Crystal record: Ti6WMoC4 (R3m)

Ti6WMoC4 was built from Ti6NbMoC4 (R3m; itself made from Ti2C by substitution) by replacing Nb by W.

How was it computed?
The geometry is from PBEsol (420 eV cutoff) under symmetry constraints. Values from the hybrid HSE06 follow a separate relaxation.

Computing times, on virtual CPUs of a shared Intel Xeon server
Method | k-points | One run
PBEsol | 6×6×6 | 70 s on 1 CPU
r2SCAN | 6×6×6 | 2.5 min on 1 CPU
HSE06 | 6×6×6 | 2.1 min on 6 CPUs
HSE03+SOC | 6×6×6 | 9.2 min on 16 CPUs
One run is the wall time to compute the 12-atom cell from scratch, at fixed geometry with those k-points, plus any analysis of its bands, orbitals and charges, which differs between methods.

PBEsol: This metal's shear constants change too much with the k-mesh or smearing to give. The formation energy's elemental references include diamond-cubic C. The resistivity is only the part that phonons cause in a perfect, ordered crystal, by the Boltzmann equation with harmonic phonons and no thermal expansion. In tests, half of 74 compounds measured 1.1 to 2 times r2SCAN's value, or 1.2 to 2.1 times PBEsol's, in part from their defects. A quarter measured more, carbides often several times as much, and a few about a third less than was computed. Spin-orbit coupling is left out, and can matter with W: in tests with Ta, W, Re, Ir and Pt, leaving it out put the resistivity 4 to 36% low. With a mean free path under about 3 nm a real metal's resistivity begins to saturate. That is left out, and may be why PBEsol puts titanium's and vanadium's about 25% high. Vanadium's is 60% high in r2SCAN, which makes its coupling too strong. The mean over directions is the inverse of the mean conductivity, and is near a polycrystal's value. HSE06 tends to make a metal's bands too wide and its moments too large, so a GGA is often nearer to measurement.

Where are the atoms?
data_Ti6WMoC4
_symmetry_space_group_name_H-M 'R3m'
_symmetry_Int_Tables_number 160
_cell_length_a 5.99
_cell_length_b 5.99
_cell_length_c 14.56
_cell_angle_alpha 90
_cell_angle_beta 90
_cell_angle_gamma 120
loop_
_atom_site_label
_atom_site_fract_x
_atom_site_fract_y
_atom_site_fract_z
C1 0.3326 0.1663 0.2917
C2 0 0 0.1249
Ti1 0.3308 0.1654 0.0437
Ti2 0.1656 0.3312 0.2061
W1 0 0 0.3684
Mo1 0 0 0.8823

What is known of its stability?
At 0 K, PBEsol finds no imaginary vibration in a supercell of 96 atoms.

What does the calculation predict?
Method | Formation energy (eV/atom) | Volume per atom (Å³) | Resistivity from phonons at 300 K (mean over directions), in μΩ cm | Bulk modulus (GPa)
PBEsol | −0.576 | 12.57 | 45.2 | 185
HSE06 | −0.604 | 12.64 | n/a | n/a

It has no band gap in PBEsol, and the states at the Fermi level are mainly Ti d. It has none in HSE06 or HSE03+SOC either.